RuPt2AuAl2 (P-4m2)

RuPt2AuAl2 was built from RuPt2CuAl2 (P-4m2; itself made from PtAl2 by substitution) by replacing Cu by Au.

Method
Structure relaxed by r2SCAN in our DFT code. Relaxed separately: PBEsol (our DFT code).

Computing times, on virtual CPUs of a shared AMD EPYC server
Method | k-points | One run
r2SCAN (our DFT code) | 10×10×7 | 58 s on 1 CPU
PBEsol (our DFT code) | 10×10×7 | 42 s on 1 CPU
mBEEF (VASP) | 10×10×7 | not given
r2SCAN+SOC (our DFT code) | 10×10×7 | 2.1 min on 1 CPU
HSE06 (our DFT code) | 8×8×6 | 58 s on 6 CPUs
PBEsol+DMFT (w2dynamics) | 10×10×6 | not given
One run is the wall time to compute the 6-atom cell from scratch, at fixed geometry with those k-points, plus any analysis of its bands, orbitals and charges, which differs between methods. DMFT's k-points and times are for primitive cells, which can have fewer atoms, and one run covers its bands and all the iterations of its loop.

The plasma energy is the unscreened one, from the bands' slopes on the Fermi surface, which was sampled on a fine grid of its own, and not on the k-mesh. It is not the plasmon's energy, which is shifted by transitions between bands. Among metals that have been measured, Drude fits to optical data mostly come within 10% of such values for simple and noble metals. They are up to about 40% lower for transition metals and their compounds, and lower still for strongly correlated ones. The mean over directions is a root mean square, and can be far from the value in any one direction: here the values in the basal plane and along c differ by a factor of up to 1.8. Spin-orbit coupling can matter with Au and Pt: in tests on metals with 5d elements, it lowered the plasma energy by 5% typically and 17% at most. The resistivity is only the part that phonons cause in a perfect, ordered crystal, by the Boltzmann equation with harmonic phonons and no thermal expansion. In tests, half of 74 compounds measured 1.1 to 2 times r2SCAN's value, or 1.2 to 2.1 times PBEsol's, in part from their defects. A quarter measured more, carbides often several times as much, and a few about a third less than was computed. Spin-orbit coupling is left out, and can matter with Au or Pt: in tests with Ta, W, Re, Ir and Pt, leaving it out put the resistivity 4 to 36% low. The mean over directions is the inverse of the mean conductivity, and is near a polycrystal's value.

Structure
data_RuPt2AuAl2
_symmetry_space_group_name_H-M 'P-4m2'
_symmetry_Int_Tables_number 115
_cell_length_a 4.051
_cell_length_b 4.051
_cell_length_c 6.403
_cell_angle_alpha 90
_cell_angle_beta 90
_cell_angle_gamma 90
loop_
_atom_site_label
_atom_site_fract_x
_atom_site_fract_y
_atom_site_fract_z
Al1 0.5 0.5 0.5
Al2 0 0 0.5
Au1 0 0 0
Ru1 0.5 0.5 0
Pt1 0 0.5 0.2753

Properties
Property | r2SCAN | PBEsol
Formation energy (eV/atom) | −0.292 | −0.193
Volume per atom (Å³) | 17.51 | 17.31
Resistivity from phonons at 300 K (mean over directions), in μΩ cm | n/a | 31.2
Drude plasma energy (mean over directions), in eV | 3.42 | 3.28

It has no band gap in r2SCAN, and the states at the Fermi level are mainly Ru d. It has none in HSE06 either. Dynamical mean-field theory (PBEsol+DMFT in w2dynamics; U = 4.7 eV and J = 0.62 eV on Ru d) describes the paramagnet at 600 K. Such results depend on U and J. The paramagnet is a Fermi liquid. It has a mass enhancement of 1.5 and no large unscreened d moment.

Stability
At 0 K, PBEsol finds almost no stiffness against one strain.